Relaxed structures: YScN2

One point defect at a time was put into YScN2: Sc vacancy (site 2 of 4); Sc-on-Y antisite (site 3 of 4). The perfect cell has 32 atoms. Its lattice was held, and the atoms relaxed.

YScN2 (Pmm2), relaxed in r2SCAN+D3(BJ)-ATM:
{"group": "Pmm2", "cell": {"a": 4.708, "b": 4.711, "c": 9.399}, "sites": [["N", "1a", 0, 0, 0.2589], ["N", "1a", 0, 0, 0.7381], ["N", "1b", 0, 0.5, 0.0012], ["N", "1b", 0, 0.5, 0.4985], ["N", "1c", 0.5, 0, 0.012], ["N", "1c", 0.5, 0, 0.4911], ["N", "1d", 0.5, 0.5, 0.2566], ["N", "1d", 0.5, 0.5, 0.7592], ["Sc", "1a", 0, 0, 0.495], ["Sc", "1c", 0.5, 0, 0.2539], ["Sc", "1d", 0.5, 0.5, 0.001], ["Sc", "1d", 0.5, 0.5, 0.4894], ["Y", "1a", 0, 0, 0.0036], ["Y", "1b", 0, 0.5, 0.252], ["Y", "1b", 0, 0.5, 0.7455], ["Y", "1c", 0.5, 0, 0.7441]]}

A neutral Sc vacancy (site 2 of 4) in YScN2 (Pmm2), 32-atom cell, spin-polarized, relaxed in r2SCAN:
31
Lattice="-4.719 4.7226 0 -4.719 -4.7226 0 4.719 0 9.4206" pbc="T T T"
N -4.719 -2.366 0.026
N -4.719 2.366 0.026
Sc -2.36 -2.361 0.113
N -7.082 0 0.097
Y -4.719 0 0.088
N -2.356 0 0.097
Sc -2.36 2.361 0.113
N 0 0 2.271
N -2.36 -2.361 2.355
Sc -7.101 0 2.426
N -4.719 0 2.427
Sc -2.337 0 2.426
N -2.36 2.361 2.355
Y -4.719 -2.417 2.451
Y -4.719 2.417 2.451
N -6.918 0 4.587
N -2.52 0 4.587
Sc -2.36 -2.361 4.677
N -4.719 -2.156 4.711
Sc -4.719 0 4.657
N -4.719 2.156 4.711
Sc -2.36 2.361 4.677
N -2.36 -2.361 6.935
N -2.36 2.361 6.935
Y 0 -2.329 7.001
N -4.719 0 7.035
Y -2.316 0 6.964
Y 2.316 0 6.964
Y 0 2.329 7.001
N 0 0 7.236
Y -4.719 0 9.403

A neutral Sc vacancy (site 2 of 4) in YScN2 (Pmm2), 32-atom cell, spin-polarized, relaxed in PBEsol (doubtful):
31
Lattice="-4.6831 4.6869 0 -4.6831 -4.6869 0 4.6831 0 9.351" pbc="T T T"
N -4.683 -2.347 0.025
N -4.683 2.347 0.025
Sc -2.342 -2.343 0.102
N -7.027 0 0.089
Y -4.683 0 0.093
N -2.339 0 0.089
Sc -2.342 2.343 0.102
N 0 0 2.243
N -2.342 -2.343 2.342
N -2.342 2.343 2.342
Y -4.683 -2.403 2.434
Sc -7.055 0 2.407
N -4.683 0 2.406
Sc -2.311 0 2.407
Y -4.683 2.403 2.434
Sc -2.342 -2.343 4.642
N -6.866 0 4.555
Sc -4.683 0 4.628
N -2.5 0 4.555
Sc -2.342 2.343 4.642
N -4.683 -2.14 4.68
N -4.683 2.14 4.68
N -2.342 -2.343 6.89
Y -2.298 0 6.914
Y 2.298 0 6.914
N -2.342 2.343 6.89
Y 0 -2.311 6.952
N -4.683 0 6.98
Y 0 2.311 6.952
N 0 0 7.19
Y -4.683 0 9.331

A neutral Sc vacancy (site 2 of 4) in YScN2 (Pmm2), 32-atom cell, spin-polarized, relaxed in r2SCAN+D3(BJ)-ATM:
31
Lattice="-4.7075 4.7111 0 -4.7075 -4.7111 0 4.7075 0 9.3987" pbc="T T T"
N -4.708 -2.36 0.025
N -4.708 2.36 0.025
Sc -2.354 -2.356 0.103
N -7.065 0 0.095
Y -4.708 0 0.087
N -2.35 0 0.095
Sc -2.354 2.356 0.103
N 0 0 2.266
Y -4.708 -2.411 2.444
N -2.354 -2.356 2.354
Sc -7.084 0 2.419
N -4.708 0 2.421
Sc -2.331 0 2.419
Y -4.708 2.411 2.444
N -2.354 2.356 2.354
N -6.903 0 4.578
Sc -4.708 0 4.647
N -2.512 0 4.578
Sc -2.354 -2.356 4.662
N -4.708 -2.154 4.7
N -4.708 2.154 4.7
Sc -2.354 2.356 4.662
N -2.354 -2.356 6.934
Y -2.31 0 6.948
Y 2.31 0 6.948
N -2.354 2.356 6.934
Y 0 -2.322 6.985
N -4.708 0 7.017
Y 0 2.322 6.985
N 0 0 7.216
Y -4.708 0 9.38

A neutral Sc-on-Y antisite (site 3 of 4) in YScN2 (Pmm2), 32-atom cell, relaxed in r2SCAN:
32
Lattice="-4.719 4.7226 0 -4.719 -4.7226 0 4.719 0 9.4206" pbc="T T T"
N -4.719 -2.361 0.004
Y -4.707 0 0.016
Y -0.012 0 0.016
N -4.719 2.361 0.004
N -7.079 0 0.091
N -2.36 0 0.073
Y -4.719 -2.361 2.381
N -2.36 -2.361 2.413
Sc -7.079 0 2.38
N -4.727 0 2.448
Sc -2.36 0 2.418
N 0.008 0 2.448
Y -4.719 2.361 2.381
N -2.36 2.361 2.413
Sc -2.36 -2.376 4.65
N -2.36 0 4.645
Sc -2.36 2.376 4.65
N -4.719 -2.361 4.701
N -7.079 0 4.699
Sc -4.741 0 4.682
Sc 0.022 0 4.682
N -4.719 2.361 4.701
Y 0 -2.361 7.021
N -4.775 0 6.963
Y -2.36 0 7.013
N 0.056 0 6.963
Sc 2.36 0 6.975
Y 0 2.361 7.021
N -2.36 -2.418 7.099
N -2.36 2.418 7.099
Sc 2.36 -2.331 9.419
Sc 2.36 2.331 9.419

A neutral Sc-on-Y antisite (site 3 of 4) in YScN2 (Pmm2), 32-atom cell, relaxed in PBEsol:
32
Lattice="-4.6831 4.6869 0 -4.6831 -4.6869 0 4.6831 0 9.351" pbc="T T T"
N -4.683 -2.343 0.002
Y -4.671 0 0.015
Y -0.012 0 0.015
N -4.683 2.343 0.002
N -7.025 0 0.09
N -2.342 0 0.072
Y -4.683 -2.343 2.361
N -2.342 -2.344 2.399
Sc -7.025 0 2.365
N -4.69 0 2.423
Sc -2.342 0 2.392
N 0.007 0 2.423
Y -4.683 2.343 2.361
N -2.342 2.344 2.399
Sc -2.342 -2.357 4.615
Sc -4.704 0 4.648
N -2.342 0 4.613
Sc 0.021 0 4.648
Sc -2.342 2.357 4.615
N -4.683 -2.343 4.666
N -7.025 0 4.667
N -4.683 2.343 4.666
N -4.739 0 6.911
N 0.056 0 6.911
Sc 2.342 0 6.927
Y 0 -2.343 6.97
Y -2.342 0 6.963
Y 0 2.343 6.97
N -2.342 -2.4 7.055
N -2.342 2.4 7.055
Sc 2.342 -2.316 9.347
Sc 2.342 2.316 9.347

A neutral Sc-on-Y antisite (site 3 of 4) in YScN2 (Pmm2), 32-atom cell, relaxed in r2SCAN+D3(BJ)-ATM:
32
Lattice="-4.7075 4.7111 0 -4.7075 -4.7111 0 4.7075 0 9.3987" pbc="T T T"
N -4.708 -2.356 0.003
Sc -2.354 -2.327 0.004
Y -4.695 0 0.016
Y -0.012 0 0.016
Sc -2.354 2.327 0.004
N -4.708 2.356 0.003
N -7.061 0 0.09
N -2.354 0 0.068
Y -4.708 -2.356 2.376
N -2.354 -2.356 2.4
Sc -7.061 0 2.377
N -4.715 0 2.442
Sc -2.354 0 2.412
N 0.007 0 2.442
Y -4.708 2.356 2.376
N -2.354 2.356 2.4
Sc -2.354 -2.371 4.645
N -2.354 0 4.634
Sc -2.354 2.371 4.645
N -4.708 -2.356 4.691
N -7.061 0 4.687
Sc -4.729 0 4.672
Sc 0.021 0 4.672
N -4.708 2.356 4.691
N -4.763 0 6.948
N 0.056 0 6.948
Y 0 -2.356 7.007
Y -2.354 0 6.999
Sc 2.354 0 6.963
Y 0 2.356 7.007
N -2.354 -2.413 7.075
N -2.354 2.413 7.075
